KSrHfBiO6 (P42/mmc)

This crystal was modelled from NaSrHfBiO6 (F-43m) by replacing Na by K, then rearranging the Hf and Bi atoms into a pattern of space group P42/mmc.

PBEsol: plane-wave DFT (VASP), gave the structure
HSE06@PBE: hybrid DFT (GPAW), at the PBEsol geometry
SevenNet-0: machine-learned potential, relaxed for itself

Computing times, on virtual CPUs of a shared server
Method | k-points | One run
PBEsol (VASP) | 5×5×4 | not given
LAK (VASP) | 5×5×4 | not given
HSE06@PBE (GPAW) | 3×3×2 | 7 min on 8 CPUs
SevenNet-0 | n/a | under 1 s on 1 CPU
One run is the wall time to compute the 20-atom cell from scratch, at fixed geometry with those k-points, plus any analysis of its bands, orbitals and charges, which differs between methods.

A machine-learned potential finds that this structure, once disturbed, distorts and gains at least 24 meV per atom. Spin-orbit coupling is left out of the properties listed below, though the crystal holds Bi.

The crystal is tetragonal (P42/mmc). Its primitive cell in POSCAR format:
KSrHfBiO6
1.0
2.912 2.912 -4.1181
-2.912 -2.912 -4.1181
-5.8713 5.8713 0
O K Sr Hf Bi
12 2 2 2 2
Direct
0 0 0.7488
0.5 0.5 0.2488
0 0 0.2488
0.5 0.5 0.7488
0.249 0.249 0.4988
0.751 0.751 0.9988
0.751 0.751 0.4988
0.249 0.249 0.9988
0.249 0.751 0.4988
0.751 0.249 0.9988
0.751 0.249 0.4988
0.249 0.751 0.9988
0.5 0 0.7488
0 0.5 0.2488
0.5 0 0.2488
0 0.5 0.7488
0 0 0.4988
0 0 0.9988
0.5 0.5 0.9988
0.5 0.5 0.4988

Property | PBEsol | HSE06@PBE | SevenNet-0
Band gap (eV) | 0.58 | 2.19 | n/a
Formation energy (eV/atom) | −2.329 | n/a | −2.262
Volume per atom (Å³) | 14.08 | n/a | 14.75
Bulk modulus (GPa) | n/a | n/a | 123

In PBEsol the gap is nearly direct in this ordered cell; the valence edge is mainly O p; the conduction edge is mainly O p, Bi s and Hf d.

At 0 K, SevenNet-0 finds it unstable, with imaginary vibration at the zone centre (down to 151i cm⁻¹). In PBEsol another ordering, of space group F-43m, lies 18 meV/atom lower.